Tetragonal EuMn4B4 from first principles

The starting structure is that of CeFe4B4 (P42/n), with Ce replaced by Eu, and Fe replaced by Mn.

VASP relaxed the atoms and the lattice in PBE+U, with PBE PAW potentials (B, Mn_pv, Eu), a 520 eV cutoff, Gaussian smearing of 0.1 eV, U = 6 eV on Eu f and 4×4×7 k-points along the computed cell's own vectors. The spins are collinear and spin–orbit coupling is left out, so no moment has an orbital part. An atom's moment is the part within a sphere round it, so the atoms' moments needn't add up to the cell's. In a test, such moments on V to Ni lay typically 0.2 to 0.4 μB from measured ordered moments. In a test, a search of spin orders like the one below ended with antiparallel spins for three in four known antiferromagnets, and with parallel ones for seven in eight ferromagnets.

Computing times, on virtual CPUs of a shared Intel Xeon server
Method | k-points | Work | Runs | Total CPU time
PBE+U (VASP) | 4×4×7 | 1 cell of 18 atoms, relaxed | 5 | 14 h
A total includes any relaxation, mostly from another method's geometry, and further runs for band edges, spin states, other properties or references, whose cells and meshes can differ.

The PBE+U formation energy is against the pure elements, each relaxed by the same method, and has no fitted corrections. In a test on known compounds, such values lay typically 0.05 eV per atom from measured enthalpies, and over 0.18 in one case of ten. It doesn't show whether the crystal is stable against other compounds.

The crystal is tetragonal, P42/n (No. 86, origin choice 1), with a = 7.155 Å, c = 3.925 Å. These and the sites are of the conventional cell, and the computed one has 18 atoms.

Element | Site | Position | Spin moment in PBE+U (μB)
B | 8g | 0.3290, 0.1931, 0.1145 | 0.09
Mn | 8g | 0.6160, 0.1255, 0.1170 | −1.44
Eu | 2a | 0, 0, 0 | 6.60

Property | Method and value
Net spin moment of the 18-atom cell | PBE+U gives 2.83 μB
Formation energy | PBE+U gives −0.295 eV/atom
Volume | PBE+U gives 11.16 Å³ per atom

In PBE+U the state given has antiparallel spins that don't cancel, and no gap or one of under 0.1 eV. Its spins started with sizes of 4 μB on Mn and 7 μB on Eu. The crystal was first relaxed from a start with the spin of Eu opposed to those of the 3d metals, and two other patterns of signs were then tried at that geometry. The first state is the one given. The nearest other had parallel spins, with a net moment of 24.93 μB for this cell, and lay 20 meV per atom of Eu or Mn above it. An order that wasn't tried may lie lower. The relaxation kept the symmetry of the atoms and their starting spins. Any distortions of under 0.02 Å were then averaged out.